Relaxed structures: Ba2SrTi3O9

A uniaxial stress strained Ba2SrTi3O9 along [1-100]. Positive strain is tensile. Indices refer to the conventional cell of the ordered crystal (P3m1). On the cubic axes of the simpler crystal in which Sr and Ba aren't told apart, [1-100] is of the type <211>. The atoms and the rest of the lattice relaxed, so that the only stress is the imposed one.

Ba2SrTi3O9 (P3m1), -2% uniaxial strain along [1-100], relaxed in PBE (VASP):
{"group": "Cm", "cell": {"a": 9.664, "b": 5.752, "c": 7.032, "beta": 91.49}, "sites": [["Ba", "2a", 0.0024, 0, 0.9988], ["Ba", "2a", 0.3357, 0, 0.3332], ["O", "2a", 0.164, 0, 0.6816], ["O", "2a", 0.3289, 0.5, 0.3513], ["O", "2a", 0.4973, 0, 0.013], ["O", "4b", 0.0812, 0.2457, 0.3531], ["O", "4b", 0.2464, 0.2583, 0.0115], ["O", "4b", 0.4128, 0.2447, 0.6805], ["Sr", "2a", 0.1719, 0.5, 0.6563], ["Ti", "2a", 0.0062, 0, 0.4906], ["Ti", "2a", 0.1728, 0.5, 0.152], ["Ti", "2a", 0.3398, 0, 0.8197]]}

Ba2SrTi3O9 (P3m1), -1% uniaxial strain along [1-100], relaxed in PBE (VASP):
{"group": "Cm", "cell": {"a": 9.762, "b": 5.73, "c": 7.018, "beta": 91.16}, "sites": [["Ba", "2a", 0.0017, 0, 0.9986], ["Ba", "2a", 0.3352, 0, 0.3331], ["O", "2a", 0.1655, 0, 0.6816], ["O", "2a", 0.3307, 0.5, 0.3517], ["O", "2a", 0.4991, 0, 0.013], ["O", "4b", 0.0816, 0.2466, 0.3535], ["O", "4b", 0.2467, 0.2574, 0.0119], ["O", "4b", 0.4131, 0.2453, 0.681], ["Sr", "2a", 0.1711, 0.5, 0.6561], ["Ti", "2a", 0.0046, 0, 0.4898], ["Ti", "2a", 0.1711, 0.5, 0.1511], ["Ti", "2a", 0.338, 0, 0.8189]]}

Ba2SrTi3O9 (P3m1), +1% uniaxial strain along [1-100], relaxed in PBE (VASP):
{"group": "Cm", "cell": {"a": 9.959, "b": 5.658, "c": 7.011, "beta": 91.24}, "sites": [["Ba", "2a", 0.0017, 0, 0.9984], ["Ba", "2a", 0.1686, 0.5, 0.3328], ["O", "2a", 0.1629, 0, 0.3552], ["O", "2a", 0.3274, 0.5, 0.6814], ["O", "2a", 0.4925, 0, 0.012], ["O", "4b", 0.082, 0.2533, 0.6816], ["O", "4b", 0.25, 0.247, 0.013], ["O", "4b", 0.4163, 0.2501, 0.3524], ["Sr", "2a", 0.3388, 0, 0.6555], ["Ti", "2a", 0.0041, 0, 0.4891], ["Ti", "2a", 0.1705, 0.5, 0.8182], ["Ti", "2a", 0.3368, 0, 0.1502]]}

Ba2SrTi3O9 (P3m1), +2% uniaxial strain along [1-100], relaxed in PBE (VASP):
{"group": "Cm", "cell": {"a": 10.059, "b": 5.629, "c": 7.013, "beta": 92.37}, "sites": [["Ba", "2a", 0.0032, 0, 0.9985], ["Ba", "2a", 0.1705, 0.5, 0.3326], ["O", "2a", 0.1612, 0, 0.3572], ["O", "2a", 0.3244, 0.5, 0.6816], ["O", "2a", 0.489, 0, 0.0114], ["O", "4b", 0.0794, 0.2531, 0.6814], ["O", "4b", 0.2482, 0.2485, 0.0128], ["O", "4b", 0.4155, 0.2492, 0.3507], ["Sr", "2a", 0.3444, 0, 0.6543], ["Ti", "2a", 0.0077, 0, 0.4904], ["Ti", "2a", 0.1736, 0.5, 0.8196], ["Ti", "2a", 0.3396, 0, 0.1512]]}

Ba2SrTi3O9 (P3m1), +2% uniaxial strain along [1-100], other dimensions held, relaxed in PBE (VASP):
{"group": "Cm", "cell": {"a": 10.057, "b": 5.693, "c": 7.013, "beta": 90.0}, "sites": [["Ba", "2a", 0.0006, 0, 0.9974], ["Ba", "2a", 0.1671, 0.5, 0.3321], ["O", "2a", 0.163, 0, 0.3542], ["O", "2a", 0.3289, 0.5, 0.6824], ["O", "2a", 0.4943, 0, 0.0139], ["O", "4b", 0.0849, 0.2542, 0.6825], ["O", "4b", 0.2519, 0.245, 0.0137], ["O", "4b", 0.4171, 0.2517, 0.3548], ["Sr", "2a", 0.3342, 0, 0.6541], ["Ti", "2a", 0.0011, 0, 0.4869], ["Ti", "2a", 0.1683, 0.5, 0.8159], ["Ti", "2a", 0.3345, 0, 0.1477]]}
